Relaxed structures: KZnBi

In KZnBi, every K atom was replaced by Na, Rb or Cs. Each began in the structure of KZnBi, and the atoms and the lattice relaxed within its symmetry.

KZnBi (P4/nmm), relaxed in r2SCAN (VASP):
{"group": "P4/nmm", "origin": 2, "cell": {"a": 4.753, "c": 8.161}, "sites": [["Bi", "2c", 0.25, 0.25, 0.8024], ["K", "2c", 0.25, 0.25, 0.3314], ["Zn", "2a", 0.25, 0.75, 0]]}

KZnBi (P4/nmm), relaxed in PBEsol (VASP):
{"group": "P4/nmm", "origin": 2, "cell": {"a": 4.706, "c": 8.114}, "sites": [["Bi", "2c", 0.25, 0.25, 0.8014], ["K", "2c", 0.25, 0.25, 0.3313], ["Zn", "2a", 0.25, 0.75, 0]]}

KZnBi (P4/nmm), relaxed in PBEsol+D3(BJ) (GPAW):
{"group": "P4/nmm", "origin": 2, "cell": {"a": 4.598, "c": 7.824}, "sites": [["Bi", "2c", 0.25, 0.25, 0.7934], ["K", "2c", 0.25, 0.25, 0.3363], ["Zn", "2a", 0.25, 0.75, 0]]}

KZnBi (P4/nmm), relaxed in LDA (SIESTA):
{"group": "P4/nmm", "origin": 2, "cell": {"a": 4.622, "c": 7.899}, "sites": [["Bi", "2c", 0.25, 0.25, 0.7941], ["K", "2c", 0.25, 0.25, 0.3334], ["Zn", "2a", 0.25, 0.75, 0]]}

NaZnBi (P4/nmm), relaxed in r2SCAN (VASP):
{"group": "P4/nmm", "origin": 2, "cell": {"a": 4.527, "c": 7.517}, "sites": [["Bi", "2c", 0.25, 0.25, 0.7696], ["Na", "2c", 0.25, 0.25, 0.3297], ["Zn", "2a", 0.25, 0.75, 0]]}

NaZnBi (P4/nmm), relaxed in PBEsol (VASP):
{"group": "P4/nmm", "origin": 2, "cell": {"a": 4.512, "c": 7.489}, "sites": [["Bi", "2c", 0.25, 0.25, 0.7703], ["Na", "2c", 0.25, 0.25, 0.3315], ["Zn", "2a", 0.25, 0.75, 0]]}

NaZnBi (P4/nmm), relaxed in LDA (SIESTA):
{"group": "P4/nmm", "origin": 2, "cell": {"a": 4.43, "c": 7.294}, "sites": [["Bi", "2c", 0.25, 0.25, 0.7612], ["Na", "2c", 0.25, 0.25, 0.3243], ["Zn", "2a", 0.25, 0.75, 0]]}

RbZnBi (P4/nmm), relaxed in PBEsol (VASP):
{"group": "P4/nmm", "origin": 2, "cell": {"a": 4.791, "c": 8.407}, "sites": [["Bi", "2c", 0.25, 0.25, 0.8142], ["Rb", "2c", 0.25, 0.25, 0.3321], ["Zn", "2a", 0.25, 0.75, 0]]}

RbZnBi (P4/nmm), relaxed in LDA (SIESTA):
{"group": "P4/nmm", "origin": 2, "cell": {"a": 4.717, "c": 8.185}, "sites": [["Bi", "2c", 0.25, 0.25, 0.8078], ["Rb", "2c", 0.25, 0.25, 0.3371], ["Zn", "2a", 0.25, 0.75, 0]]}

CsZnBi (P4/nmm), relaxed in PBEsol (VASP):
{"group": "P4/nmm", "origin": 2, "cell": {"a": 4.876, "c": 8.719}, "sites": [["Bi", "2c", 0.25, 0.25, 0.8272], ["Cs", "2c", 0.25, 0.25, 0.3328], ["Zn", "2a", 0.25, 0.75, 0]]}

CsZnBi (P4/nmm), relaxed in PBEsol+D3(BJ) (GPAW):
{"group": "P4/nmm", "origin": 2, "cell": {"a": 4.737, "c": 8.444}, "sites": [["Bi", "2c", 0.25, 0.25, 0.8189], ["Cs", "2c", 0.25, 0.25, 0.3469], ["Zn", "2a", 0.25, 0.75, 0]]}

CsZnBi (P4/nmm), relaxed in LDA (SIESTA):
{"group": "P4/nmm", "origin": 2, "cell": {"a": 4.816, "c": 8.446}, "sites": [["Bi", "2c", 0.25, 0.25, 0.8213], ["Cs", "2c", 0.25, 0.25, 0.338], ["Zn", "2a", 0.25, 0.75, 0]]}

RbZnBi (P4/nmm), held on the lattice of KZnBi, relaxed in r2SCAN (VASP):
{"group": "P4/nmm", "origin": 2, "cell": {"a": 4.754, "c": 8.152}, "sites": [["Bi", "2c", 0.25, 0.25, 0.8081], ["Rb", "2c", 0.25, 0.25, 0.3403], ["Zn", "2a", 0.25, 0.75, 0]]}

RbZnBi (P4/nmm), held on the lattice of KZnBi, relaxed in PBEsol (VASP):
{"group": "P4/nmm", "origin": 2, "cell": {"a": 4.723, "c": 8.067}, "sites": [["Bi", "2c", 0.25, 0.25, 0.8068], ["Rb", "2c", 0.25, 0.25, 0.3382], ["Zn", "2a", 0.25, 0.75, 0]]}

RbZnBi (P4/nmm), held on the lattice of KZnBi, relaxed in LDA (SIESTA):
{"group": "P4/nmm", "origin": 2, "cell": {"a": 4.631, "c": 7.873}, "sites": [["Bi", "2c", 0.25, 0.25, 0.8006], ["Rb", "2c", 0.25, 0.25, 0.3416], ["Zn", "2a", 0.25, 0.75, 0]]}
